TlInSSe (R3m)

This crystal was modelled from TlGaSSe (R3m; itself made from SnSe by substitution) by replacing Ga by In.

How was it computed?
Structure relaxed by PBEsol in the program Quantum ESPRESSO. Relaxed separately: the machine-learned potential SevenNet-l3i5, r2SCAN (GPAW) and AM05 (VASP).

Computing times, on virtual CPUs of a shared server
Method | k-points | One run
PBEsol (Quantum ESPRESSO) | 9×9×9 | 2.9 min on 2 CPUs
AM05 (VASP) | 9×9×9 | not given
r2SCAN (GPAW) | 9×9×9 | not given
SevenNet-l3i5 | n/a | under 1 s on 1 CPU
One run is the wall time to compute the 4-atom cell from scratch, at fixed geometry with those k-points, plus any analysis of its bands, orbitals and charges, which differs between methods.

Spin-orbit coupling is left out of the properties listed below, though the crystal holds Tl. The formation energy's elemental references include the S8 molecule.

Where are the atoms?
Trigonal, R3m (No. 160, hexagonal axes), with a = 3.929 Å, c = 22.247 Å
S 3a (0, 0, 0.7331)
In 3a (0, 0, 0.0030)
Se 3a (0, 0, 0.2667)
Tl 3a (0, 0, 0.4972)

Tl has 3 S at 3.14 and 3 Se at 3.22 Å; In has 3 S at 2.67 and 3 Se at 2.75 Å.

What is known of its stability?
At 0 K, PBEsol finds no imaginary vibration at the zone centre.

What does the calculation predict?
Band gap (eV): PBEsol gives 0.06, r2SCAN gives 0.61, AM05 gives 0.18
Formation energy (eV/atom): PBEsol gives −0.512, SevenNet-l3i5 gives −0.521, AM05 gives −0.473
Volume per atom (Å³): PBEsol gives 24.78, SevenNet-l3i5 gives 26.35, r2SCAN gives 25.60, AM05 gives 25.18
Bulk modulus (GPa): SevenNet-l3i5 gives 43
Shear modulus (GPa): SevenNet-l3i5 gives 17
Debye temperature from elasticity (K): SevenNet-l3i5 gives 180
Highest TO phonon at Γ (cm⁻¹): PBEsol gives 225, SevenNet-l3i5 gives 211, AM05 gives 223